Relaxed structures: VFe2Ga

In VFe2Ga, one Ga atom in 8 was replaced by Zn or Ge. All runs used one cell of 32 atoms, in which the atoms and the lattice relaxed.

VFe2Ga (Fm-3m), relaxed in r2SCAN (our DFT code):
{"group": "Fm-3m", "cell": {"a": 5.663}, "sites": [["Fe", "8c", 0.25, 0.25, 0.25], ["Ga", "4b", 0, 0, 0.5], ["V", "4a", 0, 0, 0]]}

VFe2Ga (Fm-3m), relaxed in r2SCAN+SOC (our DFT code):
{"group": "Fm-3m", "cell": {"a": 5.663}, "sites": [["Fe", "8c", 0.25, 0.25, 0.25], ["Ga", "4b", 0, 0, 0.5], ["V", "4a", 0, 0, 0]]}

VFe2Ga (Fm-3m), relaxed in OFR2 (VASP):
{"group": "Fm-3m", "cell": {"a": 5.642}, "sites": [["Fe", "8c", 0.25, 0.25, 0.25], ["Ga", "4b", 0, 0, 0.5], ["V", "4a", 0, 0, 0]]}

VFe2Ga (Fm-3m), relaxed in HSE06 (our DFT code):
{"group": "Fm-3m", "cell": {"a": 5.643}, "sites": [["Fe", "8c", 0.25, 0.25, 0.25], ["Ga", "4b", 0, 0, 0.5], ["V", "4a", 0, 0, 0]]}

Zn substituting for Ga in VFe2Ga (Fm-3m), 1 in 8, relaxed in r2SCAN (our DFT code):
{"group": "Fm-3m", "cell": {"a": 11.323}, "sites": [["Fe", "32f", 0.1249, 0.1249, 0.1249], ["Fe", "32f", 0.1254, 0.1254, 0.3746], ["Ga", "4a", 0, 0, 0], ["Ga", "24d", 0, 0.25, 0.25], ["V", "8c", 0.25, 0.25, 0.25], ["V", "24e", 0, 0, 0.2511], ["Zn", "4b", 0, 0, 0.5]]}

Zn substituting for Ga in VFe2Ga (Fm-3m), 1 in 8, relaxed in PBEsol (our DFT code):
{"group": "Fm-3m", "cell": {"a": 11.285}, "sites": [["Fe", "32f", 0.1248, 0.1248, 0.1248], ["Fe", "32f", 0.1253, 0.1253, 0.3747], ["Ga", "4a", 0, 0, 0], ["Ga", "24d", 0, 0.25, 0.25], ["V", "8c", 0.25, 0.25, 0.25], ["V", "24e", 0, 0, 0.2512], ["Zn", "4b", 0, 0, 0.5]]}

Zn substituting for Ga in VFe2Ga (Fm-3m), 1 in 8, relaxed in r2SCAN+SOC (our DFT code):
{"group": "Fm-3m", "cell": {"a": 11.323}, "sites": [["Fe", "32f", 0.1248, 0.1248, 0.1248], ["Fe", "32f", 0.1254, 0.1254, 0.3746], ["Ga", "4a", 0, 0, 0], ["Ga", "24d", 0, 0.25, 0.25], ["V", "8c", 0.25, 0.25, 0.25], ["V", "24e", 0, 0, 0.2511], ["Zn", "4b", 0, 0, 0.5]]}

Zn substituting for Ga in VFe2Ga (Fm-3m), 1 in 8, relaxed in OFR2 (VASP):
{"group": "Fm-3m", "cell": {"a": 11.283}, "sites": [["Fe", "32f", 0.1248, 0.1248, 0.1248], ["Fe", "32f", 0.1254, 0.1254, 0.3746], ["Ga", "4a", 0, 0, 0], ["Ga", "24d", 0, 0.25, 0.25], ["V", "8c", 0.25, 0.25, 0.25], ["V", "24e", 0, 0, 0.2511], ["Zn", "4b", 0, 0, 0.5]]}

Ge substituting for Ga in VFe2Ga (Fm-3m), 1 in 8, relaxed in r2SCAN (our DFT code):
{"group": "Fm-3m", "cell": {"a": 11.323}, "sites": [["Fe", "32f", 0.1244, 0.1244, 0.3756], ["Fe", "32f", 0.1252, 0.1252, 0.1252], ["Ga", "4a", 0, 0, 0], ["Ga", "24d", 0, 0.25, 0.25], ["Ge", "4b", 0, 0, 0.5], ["V", "8c", 0.25, 0.25, 0.25], ["V", "24e", 0, 0, 0.2491]]}

Ge substituting for Ga in VFe2Ga (Fm-3m), 1 in 8, relaxed in PBEsol (our DFT code):
{"group": "Fm-3m", "cell": {"a": 11.286}, "sites": [["Fe", "32f", 0.1244, 0.1244, 0.3756], ["Fe", "32f", 0.1252, 0.1252, 0.1252], ["Ga", "4a", 0, 0, 0], ["Ga", "24d", 0, 0.25, 0.25], ["Ge", "4b", 0, 0, 0.5], ["V", "8c", 0.25, 0.25, 0.25], ["V", "24e", 0, 0, 0.2491]]}

Ge substituting for Ga in VFe2Ga (Fm-3m), 1 in 8, relaxed in r2SCAN+SOC (our DFT code):
{"group": "Fm-3m", "cell": {"a": 11.322}, "sites": [["Fe", "32f", 0.1244, 0.1244, 0.3756], ["Fe", "32f", 0.1252, 0.1252, 0.1252], ["Ga", "4a", 0, 0, 0], ["Ga", "24d", 0, 0.25, 0.25], ["Ge", "4b", 0, 0, 0.5], ["V", "8c", 0.25, 0.25, 0.25], ["V", "24e", 0, 0, 0.2492]]}

Ge substituting for Ga in VFe2Ga (Fm-3m), 1 in 8, relaxed in OFR2 (VASP):
{"group": "Fm-3m", "cell": {"a": 11.284}, "sites": [["Fe", "32f", 0.1244, 0.1244, 0.3756], ["Fe", "32f", 0.1252, 0.1252, 0.1252], ["Ga", "4a", 0, 0, 0], ["Ga", "24d", 0, 0.25, 0.25], ["Ge", "4b", 0, 0, 0.5], ["V", "8c", 0.25, 0.25, 0.25], ["V", "24e", 0, 0, 0.249]]}
